Cubic MnFe3 from first principles

MnFe3 was modelled from Fe (Im-3m) by replacing 25% of the Fe by Mn in an ordered pattern.

Structure relaxed by PBEsol in our DFT code. Relaxed separately: the hybrid HSE06 (our DFT code), the machine-learned potential PET-OMat-S and OFR2 (VASP).

Computing times, on virtual CPUs of a shared AMD EPYC server
Method | k-points | One run
PBEsol (our DFT code) | 13×13×13 | 48 s on 1 CPU
r2SCAN (our DFT code) | 13×13×13 | 28 s on 1 CPU
OFR2 (VASP) | 13×13×13 | not given
HSE06 (our DFT code) | 11×11×11 | 37 s on 16 CPUs
RPA@PBEsol (VASP) | n/a | not given
PET-OMat-S | n/a | 1.3 s on 1 CPU
PBEsol+DMFT (w2dynamics) | 18×18×18 | not given
One run is the wall time to compute the 4-atom cell from scratch, at fixed geometry with those k-points, plus any analysis of its bands, orbitals and charges, which differs between methods. The RPA's time for a cell covers about twenty starts of its program, on the primitive cell and several k-meshes, which count as one run. DMFT's k-points and times are for primitive cells, which can have fewer atoms, and one run covers its bands and all the iterations of its loop.

The formation energy's elemental references include antiferromagnetic fcc Mn. HSE06 tends to make a metal's bands too wide and its moments too large, so a GGA is often nearer to measurement. OFR2 is an orbital-free form of r2SCAN, made for metals, which takes the density's Laplacian in place of the kinetic energy density. The density of states is a broadened average over interpolated bands, and can be 20% or more from the value at the Fermi level itself. Bulk MnFe3 was computed with parallel spins. At its relaxed geometry under PBEsol, one antiparallel start ends about 60 meV per magnetic atom higher, and no other order was tried. A review of the runs doubts the shear modulus, bulk modulus, formation energy, density of states, spin moment per atom and volume per atom from r2SCAN (our DFT code), as the cell may not be fully relaxed.

Property | PBEsol | HSE06 | PET-OMat-S | OFR2
Formation energy (eV/atom) | 0.059 | n/a | 0.053 | 0.056
Spin moment per atom (μB) | 1.78 | 3.23 | n/a | 1.83
Volume per atom (Å³) | 10.73 | n/a | 11.21 | 10.82
Bulk modulus (GPa) | 240 | n/a | 176 | n/a
Density of states within 0.4 eV of E_F (states/eV per atom) | 1.20 | 0.43 | n/a | 0.97
Shear modulus (GPa) | 107 | n/a | 78 | n/a
Debye temperature from elasticity (K) | 531 | n/a | 457 | n/a

It has no band gap in PBEsol, and the states at the Fermi level are mainly Fe d and Mn d. It has none in HSE06 either. Dynamical mean-field theory (PBEsol+DMFT in w2dynamics; U = 6.6 eV and J = 0.82 eV on Fe d; U = 6 eV and J = 0.76 eV on Mn d) describes the paramagnet at 600 K. Such results depend on U and J. The paramagnet is a bad metal, in which d electrons of Fe scatter too strongly to form quasiparticles, so it has no mass enhancement. It has unscreened d moments of up to 1.9 μB.

At 0 K, PBEsol finds no imaginary vibration at the zone centre. In PBEsol it is unstable against its elements. The RPA's numerical error is about 5 meV per atom in a crystal with a clear gap and 15 in one without (40 in a magnetic metal), or at times three times that, so it doesn't resolve smaller differences. Its formation energies count from magnetic elements whose own energies can be 0.1 to 0.2 eV per atom off. In RPA@PBEsol (VASP), at the PBEsol geometry and so with some strain energy, this crystal's formation energy from the elements is 0.123 eV/atom, and its energy of mixing from Fe and Mn in the Im-3m structure is 87.2 meV/atom.

data_MnFe3
_symmetry_space_group_name_H-M 'Fm-3m'
_symmetry_Int_Tables_number 225
_cell_length_a 5.558
_cell_length_b 5.558
_cell_length_c 5.558
_cell_angle_alpha 90
_cell_angle_beta 90
_cell_angle_gamma 90
loop_
_atom_site_label
_atom_site_fract_x
_atom_site_fract_y
_atom_site_fract_z
Mn1 0 0 0
Fe1 0.25 0.25 0.25
Fe2 0 0 0.5